Relaxed structures: TaNbN2

Hydrostatic pressure was applied to TaNbN2. The atoms and the lattice relaxed at each pressure.

TaNbN2 (Pmm2), at 5 GPa, relaxed in LDA (VASP):
{"group": "Pmm2", "cell": {"a": 2.839, "b": 2.904, "c": 5.027}, "sites": [["N", "1a", 0, 0, 0.3302], ["N", "1b", 0, 0.5, 0.8363], ["Nb", "1c", 0.5, 0, 0.6674], ["Ta", "1d", 0.5, 0.5, 0.166]]}

TaNbN2 (Pmm2), at 10 GPa, relaxed in LDA (VASP):
{"group": "Pmm2", "cell": {"a": 2.829, "b": 2.891, "c": 5.004}, "sites": [["N", "1a", 0, 0, 0.3303], ["N", "1b", 0, 0.5, 0.8362], ["Nb", "1c", 0.5, 0, 0.6674], ["Ta", "1d", 0.5, 0.5, 0.1661]]}

TaNbN2 (Pmm2), at 15 GPa, relaxed in LDA (VASP):
{"group": "Pmm2", "cell": {"a": 2.82, "b": 2.879, "c": 4.983}, "sites": [["N", "1a", 0, 0, 0.3304], ["N", "1b", 0, 0.5, 0.8361], ["Nb", "1c", 0.5, 0, 0.6674], ["Ta", "1d", 0.5, 0.5, 0.1661]]}
